Crystal record: Sc6SiC (P2/m)

This crystal was built from Sc3C (R-3m) by making a 1 + 1 superlattice of C and B (11-20) planes, then replacing B by Si.

How was it computed?
The geometry is from r2SCAN (VASP, 520 eV cutoff) under symmetry constraints. Single-point runs followed with OFR2 (VASP). Values from PBEsol (VASP) and the machine-learned potential MACE-MPA-0 follow a separate relaxation.

Computing times, on virtual CPUs of a shared Intel Xeon server
Method | k-points | One run
r2SCAN (VASP) | 11×6×4 | not given
r2SCAN (GPAW) | 11×6×4 | 36 min on 8 CPUs
PBEsol (VASP) | 11×6×4 | not given
OFR2 (VASP) | 11×6×4 | not given
MACE-MPA-0 | n/a | under 1 s on 1 CPU
One run is the wall time to compute the 8-atom cell from scratch, at fixed geometry with those k-points, plus any analysis of its bands, orbitals and charges, which differs between methods.

The formation energy's elemental references include diamond-cubic C. OFR2 is an orbital-free form of r2SCAN, made for metals, which takes the density's Laplacian in place of the kinetic energy density. The density of states is a broadened average over interpolated bands, and can be 20% or more from the value at the Fermi level itself. A review of the runs doubts the density of states, as the average over energy may be far from the value at the Fermi level itself, and can even change the other way.

Where are the atoms?
The crystal is monoclinic (P2/m). Its primitive cell in fractional coordinates:
a, b, c = 3.263, 6.541, 8.401 Å; α, β, γ = 98.24°, 90°, 90°
Si 0 0.5 0.5
C 0.5 0 0.5
Sc 0 0 0
Sc 0.5 0.5 0
Sc 0 0.1704 0.6527
Sc 0.5 0.7625 0.6759
Sc 0 0.8296 0.3473
Sc 0.5 0.2375 0.3241

What does the calculation predict?
Formation energy (eV/atom): r2SCAN gives −0.240, PBEsol gives −0.192, MACE-MPA-0 gives −0.182
Volume per atom (Å³): r2SCAN gives 22.18, PBEsol gives 21.23, MACE-MPA-0 gives 21.76
Density of states at E_F (states/eV per atom): r2SCAN gives 1.12, PBEsol gives 1.23, OFR2 gives 1.22

It has no band gap in r2SCAN, and the states at the Fermi level are mainly Sc d.

What is known of its stability?
At 0 K, MACE-MPA-0 finds almost no stiffness against one strain.